Crystal record: TaNbWCo9 (R3m)

TaNbWCo9 was modelled from Ta2WCo9 (R3m; itself made from TaCo3 by substitution) by replacing 50% of the Ta by Nb in an ordered pattern.

How was it computed?
The geometry is from PBEsol (VASP, 450 eV cutoff) under symmetry constraints. Single-point runs followed with r2SCAN (VASP). Values from the machine-learned potential PET-OMat-S follow a separate relaxation.

Computing times, on virtual CPUs of a shared server
Method | k-points | One run
PBEsol (VASP) | 7×7×7 | 1.7 min on 4 CPUs
r2SCAN (VASP) | 7×7×7 | 3.5 min on 6 CPUs
PET-OMat-S | n/a | under 1 s on 1 CPU
One run is the wall time to compute the 12-atom cell from scratch, at fixed geometry with those k-points, plus any analysis of its bands, orbitals and charges, which differs between methods.

The density of states is a broadened average over interpolated bands, and can be 20% or more from the value at the Fermi level itself. The properties listed below are for a state with no moment on Co. The k-mesh alone can make changes of about 3% in the density of states, so its trend here is hardly resolved.

Where are the atoms?
The crystal is trigonal (R3m). Its primitive cell in fractional coordinates:
a, b, c = 5.067, 5.067, 6.8 Å; α, β, γ = 111.87°, 111.87°, 60°
Co 0.5028 0.5028 0.003
Co 0.5028 0.9974 0.003
Co 0.9974 0.5028 0.003
Co 0.7584 0.286 0.3304
Co 0.286 0.286 0.3304
Co 0.286 0.7584 0.3304
Co 0.7144 0.2375 0.6663
Co 0.2375 0.7144 0.6663
Co 0.7144 0.7144 0.6663
Nb 0.9998 0.9998 0.9993
Ta 0.2194 0.2194 0.6581
W 0.7812 0.7812 0.3436

What does the calculation predict?
Formation energy (eV/atom): PBEsol gives −0.217, PET-OMat-S gives −0.170
Volume per atom (Å³): PBEsol gives 11.38, PET-OMat-S gives 11.87
Bulk modulus (GPa): PET-OMat-S gives 228
Density of states within 0.4 eV of E_F (states/eV per atom): PBEsol gives 0.97, r2SCAN gives 0.83

It has no band gap in PBEsol, and the states at the Fermi level are mainly Co d.

What is known of its stability?
At 0 K, PET-OMat-S finds no imaginary vibration in a supercell of 48 atoms.